Relaxed structures: Zr2PtNiSn2

A uniaxial stress strained Zr2PtNiSn2 along [1-100]. Positive strain is tensile. Indices refer to the conventional cell of the ordered crystal (R3m). On the cubic axes of the simpler crystal in which Ni and Pt aren't told apart, [1-100] is of the type <211>. The atoms and the rest of the lattice relaxed, so that the only stress is the imposed one.

Zr2PtNiSn2 (R3m), -3% uniaxial strain along [1-100], relaxed in PBE (VASP):
{"group": "Cm", "cell": {"a": 7.472, "b": 4.488, "c": 7.733, "beta": 108.73}, "sites": [["Ni", "2a", 0.3747, 0.5, 0.626], ["Pt", "2a", 0.3742, 0, 0.1233], ["Sn", "2a", 0.2477, 0, 0.7411], ["Sn", "2a", 0.2582, 0.5, 0.2637], ["Zr", "2a", 0.0018, 0.5, 0.506], ["Zr", "2a", 0.4935, 0.5, 0.9899]]}

Zr2PtNiSn2 (R3m), -1.5% uniaxial strain along [1-100], relaxed in PBE (VASP):
{"group": "Cm", "cell": {"a": 7.587, "b": 4.467, "c": 7.715, "beta": 109.11}, "sites": [["Ni", "2a", 0.3751, 0.5, 0.6261], ["Pt", "2a", 0.3744, 0, 0.1235], ["Sn", "2a", 0.2471, 0, 0.7404], ["Sn", "2a", 0.2559, 0.5, 0.2627], ["Zr", "2a", 0.0022, 0.5, 0.5066], ["Zr", "2a", 0.4954, 0.5, 0.9908]]}

Zr2PtNiSn2 (R3m), +1.5% uniaxial strain along [1-100], relaxed in PBE (VASP):
{"group": "Cm", "cell": {"a": 7.819, "b": 4.428, "c": 7.689, "beta": 109.85}, "sites": [["Ni", "2a", 0.1243, 0, 0.3737], ["Pt", "2a", 0.1252, 0.5, 0.8761], ["Sn", "2a", 0.2478, 0, 0.739], ["Sn", "2a", 0.2537, 0.5, 0.2607], ["Zr", "2a", 0.0013, 0, 0.0079], ["Zr", "2a", 0.4976, 0, 0.4925]]}

Zr2PtNiSn2 (R3m), +3% uniaxial strain along [1-100], relaxed in PBE (VASP):
{"group": "Cm", "cell": {"a": 7.934, "b": 4.408, "c": 7.682, "beta": 110.21}, "sites": [["Ni", "2a", 0.1241, 0, 0.3736], ["Pt", "2a", 0.125, 0.5, 0.876], ["Sn", "2a", 0.2494, 0, 0.7396], ["Sn", "2a", 0.2539, 0.5, 0.2612], ["Zr", "2a", 0.4977, 0, 0.4921], ["Zr", "2a", 0.4999, 0.5, 0.0075]]}

Zr2PtNiSn2 (R3m), +3% uniaxial strain along [1-100], other dimensions held, relaxed in PBE (VASP):
{"group": "Cm", "cell": {"a": 7.934, "b": 4.447, "c": 7.727, "beta": 110.02}, "sites": [["Ni", "2a", 0.1242, 0, 0.3737], ["Pt", "2a", 0.125, 0.5, 0.876], ["Sn", "2a", 0.2487, 0, 0.7397], ["Sn", "2a", 0.2538, 0.5, 0.2608], ["Zr", "2a", 0.0004, 0, 0.0072], ["Zr", "2a", 0.4978, 0, 0.4926]]}
